Relaxed structures from a DFT study of Pd on Si's site in GeSi (F-43m); ordered model, neutral

They can include metastable forms, forms that only their symmetry keeps from distorting, and reference structures, such as a clean host or a free molecule. Many lattices were held, and may come from another functional.

A supercell with the defect (32 Ge, 1 Pd and 31 Si atoms), relaxed in r2SCAN:
64
Lattice="0 11.1066 0 -11.1066 0 0 0 0 11.1066" pbc="T T T"
Ge -5.556 0.005 0.001
Ge -2.776 2.778 0.001
Ge 0.001 5.554 0.001
Ge -8.332 8.334 0.001
Pd -9.72 1.393 1.388
Si -4.166 1.391 1.388
Si -6.946 4.165 1.39
Si -1.386 4.165 1.386
Si -9.719 6.944 1.388
Si -4.166 6.945 1.388
Si -6.946 9.725 1.386
Si -1.386 9.725 1.39
Ge -2.776 0.004 2.775
Ge -5.556 2.778 2.775
Ge -0.008 2.787 2.784
Ge -8.332 5.554 2.775
Ge -2.78 5.558 2.779
Ge -5.552 8.331 2.779
Ge 0.001 8.334 2.775
Ge -8.325 11.103 2.782
Si -6.946 1.393 4.161
Si -1.386 1.39 4.161
Si -9.717 4.165 4.162
Si -4.165 4.166 4.163
Si -6.944 6.945 4.163
Si -1.387 6.944 4.163
Si -9.721 9.725 4.161
Si -4.166 9.723 4.163
Ge -5.552 0 5.555
Ge 0.001 0.004 5.551
Ge -8.332 2.778 5.551
Ge -2.78 2.782 5.555
Ge -5.555 5.555 5.552
Ge -0.003 5.559 5.555
Ge -8.328 8.331 5.555
Ge -2.777 8.333 5.552
Si -9.719 1.391 6.941
Si -4.166 1.391 6.941
Si -6.944 4.166 6.942
Si -1.387 4.166 6.941
Si -9.719 6.945 6.941
Si -4.166 6.944 6.941
Si -6.944 9.723 6.941
Si -1.387 9.723 6.942
Ge -8.332 0.004 8.331
Ge -2.78 0 8.327
Ge -5.552 2.782 8.327
Ge 0.001 2.778 8.331
Ge -8.328 5.558 8.327
Ge -2.777 5.555 8.33
Ge -5.555 8.333 8.33
Ge -0.003 8.331 8.327
Si -6.946 1.389 9.721
Si -1.386 1.393 9.721
Si -9.721 4.165 9.721
Si -4.166 4.166 9.72
Si -6.944 6.944 9.72
Si -1.387 6.945 9.72
Si -9.717 9.724 9.721
Si -4.165 9.723 9.72
Ge -8.324 2.787 11.099
Ge -5.552 5.558 11.104
Ge -2.78 8.331 11.104
Ge -0.007 11.103 11.099

A supercell with the defect (108 Ge, 1 Pd and 107 Si atoms), relaxed in r2SCAN:
216
Lattice="0 16.6599 0 -16.6599 0 0 0 0 16.6599" pbc="T T T"
Ge -5.552 0.004 0.005
Ge -16.591 0.075 0.015
Ge -8.337 2.778 -0.001
Ge -2.765 2.774 0.002
Ge -5.552 5.551 0
Ge -8.329 8.332 0
Ge -2.771 8.325 0
Ge -16.657 11.108 0.004
Ge -11.109 11.11 0.001
Ge -5.544 11.118 0.005
Ge -13.887 13.895 0.006
Ge -8.34 13.893 0.001
Ge -2.747 13.912 0.014
Si -12.545 4.119 1.331
Si -9.733 1.388 1.385
Si -4.157 1.385 1.393
Pd -15.148 1.463 1.393
Si -1.32 4.092 1.393
Si -6.945 4.162 1.387
Si -15.272 6.93 1.383
Si -9.726 6.935 1.376
Si -4.147 6.921 1.387
Si -12.498 9.716 1.387
Si -6.938 9.722 1.385
Si -1.388 9.716 1.389
Si -15.275 12.501 1.394
Si -9.739 12.513 1.389
Si -4.151 12.51 1.391
Si -12.572 15.337 1.405
Si -6.945 15.273 1.39
Si -1.336 15.321 1.4
Ge -8.338 0.004 2.771
Ge -11.149 2.766 2.753
Ge -5.553 2.774 2.774
Ge -13.89 5.52 2.753
Ge -8.343 5.546 2.769
Ge -2.741 5.516 2.772
Ge -16.656 8.324 2.77
Ge -11.111 8.319 2.769
Ge -5.549 8.318 2.775
Ge -13.885 11.106 2.775
Ge -8.34 11.111 2.776
Ge -2.779 11.103 2.777
Ge -11.143 13.916 2.777
Ge -5.556 13.882 2.777
Ge -0.003 13.881 2.792
Ge -2.775 16.656 2.789
Ge -16.655 2.65 2.857
Ge -14.015 16.633 2.898
Si -9.744 4.152 4.146
Si -12.505 6.92 4.147
Si -12.526 1.385 4.172
Si -6.946 1.386 4.161
Si -1.425 1.359 4.233
Si -15.264 4.132 4.164
Si -4.159 4.155 4.163
Si -6.949 6.934 4.157
Si -1.383 6.931 4.159
Si -15.274 9.714 4.161
Si -9.723 9.71 4.158
Si -4.168 9.712 4.162
Si -12.503 12.496 4.167
Si -6.946 12.492 4.163
Si -1.396 12.489 4.168
Si -9.727 15.276 4.163
Si -4.169 15.265 4.167
Si -15.301 15.207 4.259
Ge -8.342 2.775 5.539
Ge -11.112 5.548 5.545
Ge -0.005 5.54 5.55
Ge -5.554 5.551 5.544
Ge -13.884 8.319 5.54
Ge -8.33 8.328 5.548
Ge -2.778 8.322 5.547
Ge -11.106 11.103 5.547
Ge -8.335 13.881 5.55
Ge -5.557 -0.001 5.551
Ge -13.881 2.776 5.579
Ge -2.804 2.776 5.587
Ge -5.556 11.103 5.553
Ge -0.002 11.102 5.552
Ge -13.88 13.839 5.604
Ge -2.782 13.878 5.559
Ge -0.022 16.636 5.604
Ge -11.115 16.652 5.557
Si -9.722 1.39 6.94
Si -6.948 4.161 6.928
Si -1.393 4.161 6.948
Si -15.269 6.935 6.936
Si -9.72 6.938 6.932
Si -4.169 6.938 6.936
Si -12.498 9.712 6.931
Si -6.944 9.715 6.94
Si -1.392 9.714 6.937
Si -9.72 12.491 6.939
Si -4.17 12.49 6.945
Si -6.944 15.269 6.938
Si -15.277 1.381 6.956
Si -4.183 1.38 6.958
Si -12.491 4.168 6.952
Si -15.28 12.467 6.968
Si -12.496 15.264 6.953
Si -1.409 15.252 6.975
Ge -11.101 2.778 8.332
Ge -5.564 2.778 8.327
Ge -0.003 2.777 8.337
Ge -13.882 5.558 8.332
Ge -8.327 5.554 8.319
Ge -2.78 5.558 8.33
Ge -11.104 8.331 8.32
Ge -5.553 8.33 8.329
Ge -0.002 8.331 8.325
Ge -13.881 11.092 8.334
Ge -8.33 11.106 8.33
Ge -2.777 11.103 8.331
Ge -11.1 13.878 8.335
Ge -5.556 13.882 8.332
Ge -0.005 13.869 8.346
Ge -13.882 16.656 8.338
Ge -8.327 16.657 8.328
Ge -2.791 16.656 8.346
Si -12.491 1.388 9.718
Si -6.936 1.391 9.716
Si -1.395 1.387 9.721
Si -15.272 4.169 9.718
Si -9.708 4.168 9.713
Si -4.173 4.166 9.712
Si -6.942 6.941 9.716
Si -1.391 6.947 9.715
Si -12.492 6.95 9.713
Si -15.27 9.722 9.717
Si -9.719 9.718 9.717
Si -4.165 9.717 9.72
Si -12.494 12.488 9.717
Si -6.943 12.495 9.721
Si -1.393 12.487 9.732
Si -15.274 15.266 9.721
Si -9.711 15.269 9.718
Si -4.175 15.268 9.733
Ge -11.095 0.002 11.1
Ge -5.555 0 11.12
Ge 0.001 0.002 11.103
Ge -13.877 2.783 11.099
Ge -8.312 2.781 11.093
Ge -2.783 2.782 11.1
Ge -11.097 5.562 11.092
Ge -5.552 5.557 11.107
Ge 0.001 5.565 11.098
Ge -8.328 8.332 11.105
Ge -2.775 8.335 11.111
Ge -13.878 8.35 11.092
Ge -11.103 11.109 11.109
Ge -5.551 11.109 11.109
Ge 0 11.107 11.119
Ge -13.88 13.88 11.103
Ge -8.324 13.886 11.114
Ge -2.779 13.882 11.115
Si -15.268 1.393 12.482
Si -9.691 1.392 12.468
Si -4.159 1.397 12.503
Si -12.484 4.177 12.476
Si -6.937 4.168 12.497
Si -1.394 4.175 12.478
Si -9.716 6.945 12.494
Si -4.163 6.944 12.497
Si -15.27 6.975 12.462
Si -12.493 9.724 12.498
Si -6.941 9.72 12.496
Si -1.388 9.719 12.508
Si -15.264 12.502 12.504
Si -9.716 12.498 12.499
Si -4.165 12.497 12.505
Si -12.486 15.269 12.481
Si -6.943 15.275 12.511
Si -1.384 15.276 12.496
Ge -11.067 2.787 13.833
Ge -13.871 5.605 13.822
Ge -13.862 0.011 13.858
Ge -8.338 0.005 13.891
Ge -2.759 0.005 13.892
Ge -16.652 2.801 13.855
Ge -5.552 2.779 13.889
Ge -8.325 5.559 13.883
Ge -2.774 5.553 13.883
Ge -16.657 8.327 13.887
Ge -11.1 8.337 13.884
Ge -5.55 8.335 13.885
Ge -13.882 11.11 13.891
Ge -8.324 11.112 13.886
Ge -2.773 11.116 13.894
Ge -16.656 13.902 13.894
Ge -11.108 13.887 13.885
Ge -5.545 13.889 13.896
Si -12.459 1.421 15.2
Si -15.247 4.224 15.181
Si -6.944 1.389 15.276
Si -1.355 1.418 15.27
Si -9.718 4.167 15.262
Si -4.159 4.165 15.276
Si -12.492 6.945 15.261
Si -6.937 6.946 15.272
Si -1.381 6.928 15.28
Si -15.272 9.718 15.275
Si -9.714 9.725 15.273
Si -4.162 9.721 15.278
Si -12.496 12.503 15.278
Si -6.941 12.502 15.279
Si -1.38 12.509 15.283
Si -15.242 15.306 15.274
Si -9.74 15.284 15.284
Si -4.151 15.282 15.283
Ge -13.91 2.784 16.481
Ge -11.145 0.026 16.658
Ge -16.637 5.527 16.651
Ge -11.122 5.54 16.653
Ge -13.882 8.325 16.658

A supercell with the defect (32 Ge, 1 Pd and 31 Si atoms), relaxed in HSE06 with r2SCAN's correction to the forces for the k-mesh:
64
Lattice="0 11.0927 0 -11.0927 0 0 0 0 11.0927" pbc="T T T"
Ge -5.546 0.002 0.001
Ge -2.772 2.773 0.001
Ge -11.091 5.547 0.001
Ge -8.32 8.321 0.001
Pd -9.707 1.386 1.387
Si -4.161 1.386 1.387
Si -6.936 4.157 1.392
Si -1.385 4.157 1.383
Si -9.707 6.932 1.387
Si -4.161 6.932 1.387
Si -6.936 9.707 1.383
Si -1.385 9.707 1.392
Ge -2.772 0.002 2.771
Ge -5.546 2.773 2.771
Ge -0.011 2.786 2.784
Ge -8.32 5.547 2.771
Ge -2.775 5.549 2.776
Ge -11.091 8.321 2.771
Ge -5.543 8.318 2.776
Ge -8.307 11.081 2.784
Si -6.936 1.39 4.159
Si -1.385 1.381 4.159
Si -9.702 4.157 4.159
Si -4.16 4.158 4.159
Si -6.935 6.933 4.159
Si -1.386 6.932 4.159
Si -9.711 9.707 4.159
Si -4.161 9.707 4.159
Ge -11.091 0.002 5.545
Ge -8.32 2.773 5.545
Ge -2.775 2.777 5.548
Ge -5.546 5.547 5.545
Ge -0.002 5.549 5.548
Ge -8.316 8.318 5.548
Ge -2.772 8.321 5.545
Ge -5.543 11.09 5.548
Si -9.707 1.386 6.934
Si -4.161 1.386 6.934
Si -6.935 4.158 6.934
Si -1.386 4.158 6.933
Si -9.707 6.932 6.934
Si -4.161 6.932 6.934
Si -6.935 9.707 6.933
Si -1.386 9.707 6.934
Ge -8.32 0.002 8.319
Ge -11.091 2.773 8.319
Ge -5.543 2.777 8.317
Ge -8.316 5.549 8.317
Ge -2.772 5.547 8.319
Ge -5.546 8.321 8.319
Ge -0.002 8.318 8.317
Ge -2.775 11.09 8.317
Si -6.936 1.381 9.709
Si -1.385 1.39 9.709
Si -9.711 4.157 9.709
Si -4.161 4.158 9.708
Si -6.935 6.932 9.708
Si -1.386 6.933 9.708
Si -9.702 9.707 9.709
Si -4.16 9.707 9.708
Ge -8.307 2.786 11.08
Ge -5.543 5.549 11.089
Ge -2.775 8.318 11.089
Ge -0.011 11.081 11.08

A supercell with the defect (32 Ge, 1 Pd and 31 Si atoms), relaxed in PBEsol with r2SCAN's correction to the forces for the k-mesh:
64
Lattice="0 11.1205 0 -11.1205 0 0 0 0 11.1205" pbc="T T T"
Ge -11.117 0.003 0.002
Ge -5.563 0.003 0.001
Ge -8.342 2.778 0.002
Ge -2.777 2.779 0.001
Ge -11.118 5.558 0.001
Ge -8.342 8.344 0.001
Pd -9.731 1.389 1.391
Si -4.171 1.389 1.391
Si -6.956 4.165 1.391
Si -1.386 4.165 1.39
Si -9.731 6.95 1.391
Si -4.171 6.95 1.391
Si -6.956 9.735 1.39
Si -1.386 9.735 1.391
Ge -8.342 0.003 2.777
Ge -2.777 0.003 2.778
Ge -11.117 2.778 2.777
Ge -5.563 2.779 2.778
Ge -8.342 5.558 2.778
Ge -2.781 5.563 2.782
Ge -11.118 8.344 2.778
Ge -5.558 8.339 2.782
Si -6.956 1.39 4.166
Si -1.386 1.389 4.166
Si -9.731 4.165 4.166
Si -4.17 4.167 4.169
Si -1.388 6.949 4.169
Si -6.953 6.95 4.169
Si -9.732 9.735 4.166
Si -4.171 9.732 4.169
Ge -11.118 0.003 5.557
Ge -8.342 2.779 5.557
Ge -2.781 2.783 5.562
Ge -5.56 5.56 5.559
Ge -0.002 5.563 5.562
Ge -8.337 8.339 5.562
Ge -2.779 8.342 5.559
Ge -5.558 11.119 5.562
Si -9.731 1.389 6.951
Si -4.171 1.389 6.951
Si -6.953 4.167 6.951
Si -1.388 4.167 6.95
Si -9.731 6.95 6.951
Si -4.171 6.95 6.951
Si -6.953 9.732 6.95
Si -1.388 9.732 6.951
Ge -8.342 0.003 8.343
Ge -11.118 2.779 8.343
Ge -5.558 2.783 8.338
Ge -8.337 5.563 8.338
Ge -2.779 5.56 8.34
Ge -5.56 8.342 8.34
Ge -0.002 8.339 8.338
Ge -2.781 11.119 8.338
Si -6.956 1.389 9.736
Si -1.386 1.39 9.736
Si -9.732 4.165 9.736
Si -4.171 4.167 9.733
Si -6.953 6.949 9.733
Si -1.388 6.95 9.733
Si -9.731 9.735 9.736
Si -4.17 9.732 9.733
Ge -5.558 5.563 11.117
Ge -2.781 8.339 11.117
